Relaxed structures: MgPb2SnTe4

In MgPb2SnTe4, a fraction x of the Te atoms was replaced by S. Every composition used one cell of 8 atoms with 4 of these sites, and the atoms and the lattice relaxed.

MgPb2SnTe4 (P2/m), relaxed in TM (VASP):
{"group": "P2/m", "cell": {"a": 7.649, "b": 4.437, "c": 7.751, "beta": 109.27}, "sites": [["Mg", "1f", 0, 0.5, 0.5], ["Pb", "1a", 0, 0, 0], ["Pb", "1e", 0.5, 0.5, 0], ["Sn", "1g", 0.5, 0, 0.5], ["Te", "2m", 0.2333, 0, 0.727], ["Te", "2n", 0.2454, 0.5, 0.2671]]}

MgPb2SnTe4 (P2/m), relaxed in LDA (CP2K):
{"group": "P2/m", "cell": {"a": 7.597, "b": 4.402, "c": 7.651, "beta": 109.41}, "sites": [["Mg", "1f", 0, 0.5, 0.5], ["Pb", "1a", 0, 0, 0], ["Pb", "1e", 0.5, 0.5, 0], ["Sn", "1g", 0.5, 0, 0.5], ["Te", "2m", 0.2374, 0, 0.7332], ["Te", "2n", 0.2464, 0.5, 0.2617]]}

MgPb2SnTe3S (Pm), relaxed in PBEsol (our DFT code):
{"group": "Pm", "cell": {"a": 7.478, "b": 4.346, "c": 7.618, "beta": 106.56}, "sites": [["Mg", "1b", 0.0677, 0.5, 0.5679], ["Pb", "1a", 0.9956, 0, 0.9778], ["Pb", "1b", 0.5114, 0.5, 0.014], ["S", "1a", 0.2247, 0, 0.7123], ["Sn", "1a", 0.4733, 0, 0.4979], ["Te", "1a", 0.7504, 0, 0.2523], ["Te", "1b", 0.2264, 0.5, 0.2611], ["Te", "1b", 0.7504, 0.5, 0.7168]]}

MgPb2SnTe3S (Pm), relaxed in r2SCAN+rVV10 (our DFT code):
{"group": "Pm", "cell": {"a": 7.51, "b": 4.374, "c": 7.725, "beta": 106.18}, "sites": [["Mg", "1b", 0.0725, 0.5, 0.572], ["Pb", "1a", 0.9932, 0, 0.9803], ["Pb", "1b", 0.5092, 0.5, 0.0142], ["S", "1a", 0.225, 0, 0.706], ["Sn", "1a", 0.4711, 0, 0.4998], ["Te", "1a", 0.745, 0, 0.2433], ["Te", "1b", 0.2279, 0.5, 0.266], ["Te", "1b", 0.7561, 0.5, 0.7184]]}

MgPb2SnTe3S (Pm), relaxed in HSE06 (our DFT code):
{"group": "Pm", "cell": {"a": 7.566, "b": 4.388, "c": 7.79, "beta": 105.66}, "sites": [["Mg", "1b", 0.0776, 0.5, 0.577], ["Pb", "1a", 0.9867, 0, 0.9759], ["Pb", "1b", 0.5138, 0.5, 0.0194], ["S", "1a", 0.2256, 0, 0.7035], ["Sn", "1a", 0.464, 0, 0.4973], ["Te", "1a", 0.7445, 0, 0.2401], ["Te", "1b", 0.2283, 0.5, 0.268], ["Te", "1b", 0.7596, 0.5, 0.7188]]}

MgPb2SnTe2S2 (P2/m), unstable to distortion according to a learned potential, relaxed in PBEsol (our DFT code):
{"group": "P2/m", "cell": {"a": 7.415, "b": 4.222, "c": 7.454, "beta": 110.51}, "sites": [["Mg", "1f", 0, 0.5, 0.5], ["Pb", "1a", 0, 0, 0], ["Pb", "1e", 0.5, 0.5, 0], ["S", "2n", 0.2502, 0.5, 0.2622], ["Sn", "1g", 0.5, 0, 0.5], ["Te", "2m", 0.2302, 0, 0.7248]]}

MgPb2SnTe2S2 (P2/m), unstable to distortion according to a learned potential, relaxed in TM (VASP):
{"group": "P2/m", "cell": {"a": 7.412, "b": 4.226, "c": 7.481, "beta": 110.27}, "sites": [["Mg", "1f", 0, 0.5, 0.5], ["Pb", "1a", 0, 0, 0], ["Pb", "1e", 0.5, 0.5, 0], ["S", "2n", 0.2478, 0.5, 0.2656], ["Sn", "1g", 0.5, 0, 0.5], ["Te", "2m", 0.2299, 0, 0.7239]]}

MgPb2SnTe2S2 (P2/m), unstable to distortion according to a learned potential, relaxed in r2SCAN+rVV10 (our DFT code):
{"group": "P2/m", "cell": {"a": 7.471, "b": 4.235, "c": 7.508, "beta": 110.41}, "sites": [["Mg", "1f", 0, 0.5, 0.5], ["Pb", "1a", 0, 0, 0], ["Pb", "1e", 0.5, 0.5, 0], ["S", "2n", 0.2499, 0.5, 0.2618], ["Sn", "1g", 0.5, 0, 0.5], ["Te", "2m", 0.2293, 0, 0.7241]]}

MgPb2SnTe2S2 (P2/m), unstable to distortion according to a learned potential, relaxed in HSE06 (our DFT code):
{"group": "P2/m", "cell": {"a": 7.52, "b": 4.253, "c": 7.539, "beta": 110.74}, "sites": [["Mg", "1f", 0, 0.5, 0.5], ["Pb", "1a", 0, 0, 0], ["Pb", "1e", 0.5, 0.5, 0], ["S", "2n", 0.252, 0.5, 0.2592], ["Sn", "1g", 0.5, 0, 0.5], ["Te", "2m", 0.2283, 0, 0.7235]]}

MgPb2SnTe2S2 (P2/m), unstable to distortion according to a learned potential, relaxed in LDA (CP2K):
{"group": "P2/m", "cell": {"a": 7.34, "b": 4.191, "c": 7.373, "beta": 110.47}, "sites": [["Mg", "1f", 0, 0.5, 0.5], ["Pb", "1a", 0, 0, 0], ["Pb", "1e", 0.5, 0.5, 0], ["S", "2n", 0.2509, 0.5, 0.2591], ["Sn", "1g", 0.5, 0, 0.5], ["Te", "2m", 0.2325, 0, 0.7286]]}

MgPb2SnTeS3 (Pm), relaxed in PBEsol (our DFT code):
{"group": "Pm", "cell": {"a": 7.324, "b": 4.068, "c": 7.333, "beta": 110.84}, "sites": [["Mg", "1b", 0.0565, 0.5, 0.4991], ["Pb", "1a", 0.9948, 0, 0.9836], ["Pb", "1b", 0.4944, 0.5, 0.9817], ["S", "1a", 0.2168, 0, 0.7171], ["S", "1b", 0.2494, 0.5, 0.2736], ["S", "1b", 0.7356, 0.5, 0.7593], ["Sn", "1a", 0.4836, 0, 0.5023], ["Te", "1a", 0.7688, 0, 0.2833]]}

MgPb2SnTeS3 (Pm), relaxed in r2SCAN+rVV10 (our DFT code):
{"group": "Pm", "cell": {"a": 7.333, "b": 4.089, "c": 7.459, "beta": 110.54}, "sites": [["Mg", "1b", 0.0535, 0.5, 0.5], ["Pb", "1a", 0.9939, 0, 0.9794], ["Pb", "1b", 0.4973, 0.5, 0.979], ["S", "1a", 0.2122, 0, 0.712], ["S", "1b", 0.2538, 0.5, 0.2856], ["S", "1b", 0.7447, 0.5, 0.7681], ["Sn", "1a", 0.4784, 0, 0.497], ["Te", "1a", 0.7661, 0, 0.2789]]}

MgPb2SnTeS3 (Pm), relaxed in HSE06 (our DFT code):
{"group": "Pm", "cell": {"a": 7.41, "b": 4.099, "c": 7.535, "beta": 110.83}, "sites": [["Mg", "1b", 0.0605, 0.5, 0.4981], ["Pb", "1a", 0.9883, 0, 0.9771], ["Pb", "1b", 0.5014, 0.5, 0.981], ["S", "1a", 0.2119, 0, 0.7093], ["S", "1b", 0.2547, 0.5, 0.2862], ["S", "1b", 0.7413, 0.5, 0.7739], ["Sn", "1a", 0.4745, 0, 0.4952], ["Te", "1a", 0.7675, 0, 0.2792]]}

MgPb2SnS4 (P2/m), relaxed in TM (VASP):
{"group": "P2/m", "cell": {"a": 6.98, "b": 4.004, "c": 7.065, "beta": 108.87}, "sites": [["Mg", "1f", 0, 0.5, 0.5], ["Pb", "1a", 0, 0, 0], ["Pb", "1e", 0.5, 0.5, 0], ["S", "2m", 0.2262, 0, 0.7193], ["S", "2n", 0.2429, 0.5, 0.271], ["Sn", "1g", 0.5, 0, 0.5]]}

MgPb2SnS4 (P2/m), relaxed in r2SCAN+rVV10 (our DFT code):
{"group": "P2/m", "cell": {"a": 7.001, "b": 4.024, "c": 7.068, "beta": 109.0}, "sites": [["Mg", "1f", 0, 0.5, 0.5], ["Pb", "1a", 0, 0, 0], ["Pb", "1e", 0.5, 0.5, 0], ["S", "2m", 0.228, 0, 0.7218], ["S", "2n", 0.2427, 0.5, 0.2697], ["Sn", "1g", 0.5, 0, 0.5]]}

MgPb2SnS4 (P2/m), relaxed in ωB97X (VASP):
{"group": "P2/m", "cell": {"a": 7.097, "b": 4.135, "c": 7.125, "beta": 109.2}, "sites": [["Mg", "1f", 0, 0.5, 0.5], ["Pb", "1a", 0, 0, 0], ["Pb", "1e", 0.5, 0.5, 0], ["S", "2m", 0.2299, 0, 0.7255], ["S", "2n", 0.2393, 0.5, 0.2689], ["Sn", "1g", 0.5, 0, 0.5]]}

MgPb2SnS4 (P2/m), relaxed in LDA (CP2K):
{"group": "P2/m", "cell": {"a": 6.881, "b": 3.979, "c": 6.947, "beta": 109.26}, "sites": [["Mg", "1f", 0, 0.5, 0.5], ["Pb", "1a", 0, 0, 0], ["Pb", "1e", 0.5, 0.5, 0], ["S", "2m", 0.2308, 0, 0.7252], ["S", "2n", 0.2445, 0.5, 0.2663], ["Sn", "1g", 0.5, 0, 0.5]]}
